Hexagonal Mg3Y3RhCuZn from first principles

This crystal was derived from Mg3Y3RhCuZn (P-6) by rearranging the Zn and Rh atoms into a pattern of space group P-62c.

Method
The geometry is from r2SCAN (VASP, 500 eV cutoff) under symmetry constraints. Values from PBEsol (Quantum ESPRESSO) and the machine-learned potential PET-OMat-S follow a separate relaxation.

Computing times, on virtual CPUs of a shared Intel Xeon server
Method | k-points | One run
r2SCAN (VASP) | 5×5×4 | not given
r2SCAN (GPAW) | 5×5×4 | 30 min on 8 CPUs
PBEsol (Quantum ESPRESSO) | 5×5×4 | not given
PET-OMat-S | n/a | under 1 s on 1 CPU
One run is the wall time to compute the 18-atom cell from scratch, at fixed geometry with those k-points, plus any analysis of its bands, orbitals and charges, which differs between methods.

The density of states is a broadened average over interpolated bands, and can be 20% or more from the value at the Fermi level itself. The k-mesh alone can make changes of about 3% in the density of states, so its trend here is hardly resolved.

Structure
data_Mg3Y3RhCuZn
_symmetry_space_group_name_H-M 'P-62c'
_symmetry_Int_Tables_number 190
_cell_length_a 7.483
_cell_length_b 7.483
_cell_length_c 7.936
_cell_angle_alpha 90
_cell_angle_beta 90
_cell_angle_gamma 120
loop_
_atom_site_label
_atom_site_fract_x
_atom_site_fract_y
_atom_site_fract_z
Mg1 0.2441 0.0059 0.25
Cu1 0 0 0
Zn1 0.3333 0.6667 0.25
Rh1 0.6667 0.3333 0.25
Y1 0 0.5844 0

Properties
Method | Formation energy (eV/atom) | Volume per atom (Å³) | Bulk modulus (GPa) | Density of states within 0.4 eV of E_F (states/eV per atom)
r2SCAN | −0.406 | 21.38 | n/a | 0.68
PBEsol | −0.365 | 20.73 | n/a | 0.72
PET-OMat-S | −0.383 | 21.58 | 61 | n/a

It has no band gap in r2SCAN.

Stability
At 0 K, PET-OMat-S finds no imaginary vibration at the zone centre. In r2SCAN another ordering, of space group P-6, lies 16 meV/atom lower.